Relaxed structures: AlGaN2

The Ga and Al atoms of AlGaN2 were arranged in different patterns on the sites that they share. All patterns used one cell of 16 atoms with 8 of these sites, and the atoms and the lattice relaxed.

AlGaN2 (P3m1), P3m1 order with 25% unlike pairs, relaxed in r2SCAN (VASP):
{"group": "P3m1", "cell": {"a": 3.146, "c": 10.186}, "sites": [["Al", "1a", 0, 0, 0.7478], ["Al", "1b", "1/3", "2/3", 0.5047], ["Ga", "1a", 0, 0, 0.2539], ["Ga", "1b", "1/3", "2/3", 0.9973], ["N", "1a", 0, 0, 0.0615], ["N", "1a", 0, 0, 0.5619], ["N", "1b", "1/3", "2/3", 0.3189], ["N", "1b", "1/3", "2/3", 0.8041]]}
